Relaxed structures: W2CoB2

In W2CoB2, every Co atom was replaced by Ni or Pd. Each began in the structure of W2CoB2, and the atoms and the lattice relaxed within its symmetry.

W2PdB2 (Immm), relaxed in r2SCAN (our DFT code):
{"group": "Immm", "cell": {"a": 3.221, "b": 4.778, "c": 7.348}, "sites": [["B", "4h", 0, 0.1837, 0.5], ["Pd", "2a", 0, 0, 0], ["W", "4j", 0, 0.5, 0.1927]]}

W2PdB2 (Immm), relaxed in PBE (CP2K):
{"group": "Immm", "cell": {"a": 3.231, "b": 4.804, "c": 7.388}, "sites": [["B", "4h", 0, 0.1821, 0.5], ["Pd", "2a", 0, 0, 0], ["W", "4j", 0, 0.5, 0.1923]]}

W2PdB2 (Immm), held on the lattice of W2CoB2, relaxed in PBEsol (our DFT code):
{"group": "Immm", "cell": {"a": 3.162, "b": 4.526, "c": 7.047}, "sites": [["B", "4h", 0, 0.1882, 0.5], ["Pd", "2a", 0, 0, 0], ["W", "4j", 0, 0.5, 0.1971]]}

W2PdB2 (Immm), held on the lattice of W2CoB2, relaxed in r2SCAN (our DFT code):
{"group": "Immm", "cell": {"a": 3.168, "b": 4.54, "c": 7.065}, "sites": [["B", "4h", 0, 0.1875, 0.5], ["Pd", "2a", 0, 0, 0], ["W", "4j", 0, 0.5, 0.1968]]}
